Zr4AlC2P (P-6m2)

This crystal was built from Zr4GaC2P (P-6m2) by replacing Ga by Al.

Method
PBEsol: plane-wave DFT, gave the structure
HSE06: hybrid DFT, relaxed for itself
r2SCAN: meta-GGA DFT, relaxed for itself

Computing times, on virtual CPUs of a shared AMD EPYC server
Method | k-points | One run
PBEsol | 12×12×3 | 23 s on 1 CPU
r2SCAN | 12×12×3 | 45 s on 1 CPU
HSE06 | 10×10×3 | 46 s on 4 CPUs
One run is the wall time to compute the 8-atom cell from scratch, at fixed geometry with those k-points, plus any analysis of its bands, orbitals and charges, which differs between methods.

The formation energy's elemental references include diamond-cubic C and orthorhombic P. The resistivity is only the part that phonons cause in a perfect, ordered crystal, by the Boltzmann equation with harmonic phonons and no thermal expansion. In tests, half of 74 compounds measured 1.1 to 2 times r2SCAN's value, or 1.2 to 2.1 times PBEsol's, in part from their defects. A quarter measured more, carbides often several times as much, and a few about a third less than was computed. The mean over directions is the inverse of the mean conductivity, and is near a polycrystal's value. HSE06 tends to make a metal's bands too wide and its moments too large, so a GGA is often nearer to measurement.

Structure
The crystal is hexagonal (P-6m2). Its primitive cell in POSCAR format:
Zr4AlC2P
1.0
3.351 0 0
-1.6755 2.9021 0
0 0 13.323
C P Al Zr
2 1 1 4
Direct
0.6667 0.3333 0.2673
0.6667 0.3333 0.7327
0.3333 0.6667 0.5
0 0 0
0 0 0.3642
0 0 0.6358
0.3333 0.6667 0.1746
0.3333 0.6667 0.8254

Properties
Method | Formation energy (eV/atom) | Volume per atom (Å³) | Resistivity from phonons at 300 K (mean over directions), in μΩ cm | Bulk modulus (GPa)
PBEsol | −0.935 | 16.20 | 34.2 | 149
HSE06 | −1.018 | 16.44 | n/a | n/a
r2SCAN | −1.012 | 16.64 | n/a | n/a

It has no band gap in PBEsol, and the states at the Fermi level are mainly Zr d. It has none in HSE06 either.

Stability
At 0 K, PBEsol finds no imaginary vibration in a supercell of 256 atoms, though r2SCAN finds an imaginary vibration in a supercell of 256 atoms, which may only come from too few k-points.